Relaxed structures: MgHf2Ir3

Films of MgHf2Ir3 with (101) faces were cut to different thicknesses. Each has the bulk's composition, and bare surfaces. Indices refer to the conventional cell of the ordered crystal (P4/mmm). On the cubic axes of the simpler crystal in which Mg and Hf aren't told apart, (101) is of the type {310}. The in-plane lattice was held at the bulk's, and all atoms relaxed.

The (101) surface of MgHf2Ir3 (P4/mmm), 6.0 Å film, relaxed in r2SCAN:
12
Lattice="10.556 0 0 0 3.1492 0 0 0 17.9988" pbc="T T F"
Ir 0.919 1.575 6.54
Hf 6.395 0 6.816
Mg 9.543 0 7.457
Ir 4.583 1.575 7.763
Hf 2.258 0 8.042
Ir 7.565 1.575 8.567
Ir 0.143 1.575 9.432
Hf 5.45 0 9.956
Ir 3.125 1.575 10.235
Mg 8.721 0 10.541
Hf 1.313 0 11.183
Ir 6.789 1.575 11.459

The (101) surface of MgHf2Ir3 (P4/mmm), 6.0 Å film, relaxed in PBEsol:
12
Lattice="10.4742 0 0 0 3.1394 0 0 0 17.9988" pbc="T T F"
Ir 0.943 1.57 6.535
Hf 6.371 0 6.84
Mg 9.47 0 7.412
Ir 4.549 1.57 7.763
Hf 2.239 0 8.059
Ir 7.523 1.57 8.593
Ir 0.125 1.57 9.405
Hf 5.409 0 9.94
Ir 3.099 1.57 10.235
Mg 8.652 0 10.587
Hf 1.278 0 11.159
Ir 6.705 1.57 11.464

The (101) surface of MgHf2Ir3 (P4/mmm), 12.0 Å film, relaxed in r2SCAN:
24
Lattice="10.556 0 0 0 3.1492 0 0 0 23.9897" pbc="T T F"
Hf 6.4 0 6.565
Ir 1.106 1.575 6.714
Mg 9.636 0 7.428
Ir 4.605 1.575 7.673
Hf 2.357 0 8.267
Ir 7.572 1.575 8.388
Ir 0.21 1.575 9.45
Hf 5.608 0 9.631
Mg 8.679 0 10.426
Ir 3.416 1.575 10.528
Hf 1.245 0 11.351
Ir 6.63 1.575 11.588
Ir 9.735 1.575 12.402
Hf 4.565 0 12.638
Ir 2.393 1.575 13.462
Mg 7.687 0 13.564
Hf 0.202 0 14.359
Ir 5.599 1.575 14.54
Ir 8.794 1.575 15.602
Hf 3.453 0 15.723
Ir 1.204 1.575 16.317
Mg 6.73 0 16.562
Ir 4.704 1.575 17.276
Hf 9.966 0 17.424

The (101) surface of MgHf2Ir3 (P4/mmm), 12.0 Å film, relaxed in PBEsol:
24
Lattice="10.4742 0 0 0 3.1394 0 0 0 23.9897" pbc="T T F"
Hf 6.363 0 6.577
Ir 1.163 1.57 6.739
Mg 9.582 0 7.389
Ir 4.577 1.57 7.677
Hf 2.355 0 8.317
Ir 7.524 1.57 8.39
Ir 0.204 1.57 9.445
Hf 5.575 0 9.634
Mg 8.613 0 10.422
Ir 3.408 1.57 10.543
Hf 1.228 0 11.348
Ir 6.583 1.57 11.592
Ir 9.656 1.57 12.398
Hf 4.537 0 12.642
Ir 2.356 1.57 13.446
Mg 7.626 0 13.567
Hf 0.189 0 14.355
Ir 5.56 1.57 14.544
Ir 8.714 1.57 15.6
Hf 3.409 0 15.672
Ir 1.188 1.57 16.313
Mg 6.657 0 16.601
Ir 4.602 1.57 17.251
Hf 9.875 0 17.413

The (101) surface of MgHf2Ir3 (P4/mmm), 15.0 Å film, relaxed in r2SCAN:
30
Lattice="10.556 0 0 0 3.1492 0 0 0 26.9852" pbc="T T F"
Hf 6.393 0 6.537
Ir 1.092 1.575 6.722
Mg 9.627 0 7.437
Ir 4.594 1.575 7.656
Hf 2.345 0 8.269
Ir 7.561 1.575 8.371
Ir 0.211 1.575 9.467
Hf 5.606 0 9.589
Mg 8.687 0 10.433
Ir 3.402 1.575 10.538
Hf 1.247 0 11.368
Ir 6.631 1.575 11.556
Ir 9.787 1.575 12.434
Hf 4.594 0 12.574
Mg 7.708 0 13.493
Ir 2.43 1.575 13.493
Hf 0.266 0 14.411
Ir 5.629 1.575 14.551
Ir 8.785 1.575 15.429
Hf 3.613 0 15.617
Ir 1.458 1.575 16.447
Mg 6.729 0 16.553
Hf 9.81 0 17.396
Ir 4.649 1.575 17.518
Ir 7.855 1.575 18.615
Hf 2.515 0 18.716
Ir 0.267 1.575 19.329
Mg 5.789 0 19.548
Ir 3.769 1.575 20.264
Hf 9.023 0 20.449

The (101) surface of MgHf2Ir3 (P4/mmm), 15.0 Å film, relaxed in PBEsol:
30
Lattice="10.4742 0 0 0 3.1394 0 0 0 26.9852" pbc="T T F"
Hf 6.364 0 6.554
Ir 1.152 1.57 6.752
Mg 9.579 0 7.407
Ir 4.567 1.57 7.657
Hf 2.346 0 8.324
Ir 7.517 1.57 8.379
Ir 0.213 1.57 9.474
Hf 5.571 0 9.593
Mg 8.623 0 10.433
Ir 3.394 1.57 10.555
Hf 1.239 0 11.377
Ir 6.579 1.57 11.558
Ir 9.708 1.57 12.432
Hf 4.563 0 12.582
Mg 7.648 0 13.493
Ir 2.411 1.57 13.493
Hf 0.26 0 14.404
Ir 5.589 1.57 14.553
Ir 8.717 1.57 15.427
Hf 3.583 0 15.608
Ir 1.429 1.57 16.431
Mg 6.674 0 16.552
Hf 9.725 0 17.392
Ir 4.61 1.57 17.511
Ir 7.78 1.57 18.607
Hf 2.477 0 18.661
Ir 0.255 1.57 19.328
Mg 5.718 0 19.578
Ir 3.671 1.57 20.233
Hf 8.933 0 20.431
